Relaxed structures: NiSnBi

In NiSnBi, every Ni atom was replaced by Co, Cu, Pd or Au. Each began in the structure of NiSnBi, and the atoms and the lattice relaxed within its symmetry.

NiSnBi (R-3m), relaxed in r2SCAN+D3(BJ) (our DFT code):
{"group": "R-3m", "cell": {"a": 4.231, "c": 26.37}, "sites": [["Bi", "6c", 0, 0, 0.3861], ["Ni", "6c", 0, 0, 0.2315], ["Sn", "6c", 0, 0, 0.1305]]}

NiSnBi (R-3m), relaxed in rVV10 (our DFT code):
{"group": "R-3m", "cell": {"a": 4.345, "c": 26.566}, "sites": [["Bi", "6c", 0, 0, 0.3839], ["Ni", "6c", 0, 0, 0.2326], ["Sn", "6c", 0, 0, 0.1296]]}

NiSnBi (R-3m), relaxed in HSE06+D3(BJ) (our DFT code):
{"group": "R-3m", "cell": {"a": 4.182, "c": 25.41}, "sites": [["Bi", "6c", 0, 0, 0.3831], ["Ni", "6c", 0, 0, 0.2339], ["Sn", "6c", 0, 0, 0.1299]]}

NiSnBi (R-3m), relaxed in LDA (SIESTA):
{"group": "R-3m", "cell": {"a": 4.203, "c": 25.693}, "sites": [["Bi", "6c", 0, 0, 0.3836], ["Ni", "6c", 0, 0, 0.2321], ["Sn", "6c", 0, 0, 0.1301]]}

CoSnBi (R-3m), relaxed in rVV10 (our DFT code):
{"group": "R-3m", "cell": {"a": 4.358, "c": 25.203}, "sites": [["Bi", "6c", 0, 0, 0.3815], ["Co", "6c", 0, 0, 0.2384], ["Sn", "6c", 0, 0, 0.1307]]}

CoSnBi (R-3m), relaxed in HSE06+D3(BJ) (our DFT code):
{"group": "R-3m", "cell": {"a": 4.227, "c": 23.336}, "sites": [["Bi", "6c", 0, 0, 0.3788], ["Co", "6c", 0, 0, 0.243], ["Sn", "6c", 0, 0, 0.1308]]}

CuSnBi (R-3m), relaxed in rVV10 (our DFT code):
{"group": "R-3m", "cell": {"a": 4.563, "c": 25.629}, "sites": [["Bi", "6c", 0, 0, 0.378], ["Cu", "6c", 0, 0, 0.2394], ["Sn", "6c", 0, 0, 0.1267]]}

CuSnBi (R-3m), relaxed in HSE06+D3(BJ) (our DFT code):
{"group": "R-3m", "cell": {"a": 4.421, "c": 24.446}, "sites": [["Bi", "6c", 0, 0, 0.3781], ["Cu", "6c", 0, 0, 0.2409], ["Sn", "6c", 0, 0, 0.1273]]}

PdSnBi (R-3m), relaxed in rVV10 (our DFT code):
{"group": "R-3m", "cell": {"a": 4.755, "c": 23.844}, "sites": [["Bi", "6c", 0, 0, 0.3765], ["Pd", "6c", 0, 0, 0.2434], ["Sn", "6c", 0, 0, 0.1264]]}

PdSnBi (R-3m), relaxed in HSE06+D3(BJ) (our DFT code):
{"group": "R-3m", "cell": {"a": 4.597, "c": 22.756}, "sites": [["Bi", "6c", 0, 0, 0.3771], ["Pd", "6c", 0, 0, 0.2442], ["Sn", "6c", 0, 0, 0.1263]]}

AuSnBi (R-3m), relaxed in r2SCAN+D3(BJ) (our DFT code) (doubtful):
{"group": "R-3m", "cell": {"a": 4.589, "c": 26.468}, "sites": [["Au", "6c", 0, 0, 0.2386], ["Bi", "6c", 0, 0, 0.3745], ["Sn", "6c", 0, 0, 0.127]]}

AuSnBi (R-3m), relaxed in rVV10 (our DFT code):
{"group": "R-3m", "cell": {"a": 4.807, "c": 25.876}, "sites": [["Au", "6c", 0, 0, 0.2408], ["Bi", "6c", 0, 0, 0.3726], ["Sn", "6c", 0, 0, 0.1254]]}

AuSnBi (R-3m), relaxed in HSE06+D3(BJ) (our DFT code):
{"group": "R-3m", "cell": {"a": 4.631, "c": 24.905}, "sites": [["Au", "6c", 0, 0, 0.2417], ["Bi", "6c", 0, 0, 0.3744], ["Sn", "6c", 0, 0, 0.1262]]}

AuSnBi (R-3m), relaxed in LDA (SIESTA) (doubtful: it relaxed to a cell whose proportions differ from the given one's by over 8%):
{"group": "R-3m", "cell": {"a": 4.736, "c": 24.146}, "sites": [["Au", "6c", 0, 0, 0.2437], ["Bi", "6c", 0, 0, 0.3743], ["Sn", "6c", 0, 0, 0.1257]]}

CuSnBi (R-3m), held on the lattice of NiSnBi, relaxed in r2SCAN+D3(BJ) (our DFT code):
{"group": "R-3m", "cell": {"a": 4.232, "c": 26.36}, "sites": [["Bi", "6c", 0, 0, 0.378], ["Cu", "6c", 0, 0, 0.2388], ["Sn", "6c", 0, 0, 0.1298]]}

CuSnBi (R-3m), held on the lattice of NiSnBi, relaxed in rVV10 (our DFT code):
{"group": "R-3m", "cell": {"a": 4.344, "c": 26.569}, "sites": [["Bi", "6c", 0, 0, 0.3768], ["Cu", "6c", 0, 0, 0.2398], ["Sn", "6c", 0, 0, 0.1288]]}

CuSnBi (R-3m), held on the lattice of NiSnBi, relaxed in HSE06+D3(BJ) (our DFT code):
{"group": "R-3m", "cell": {"a": 4.183, "c": 25.406}, "sites": [["Bi", "6c", 0, 0, 0.3761], ["Cu", "6c", 0, 0, 0.2404], ["Sn", "6c", 0, 0, 0.1299]]}
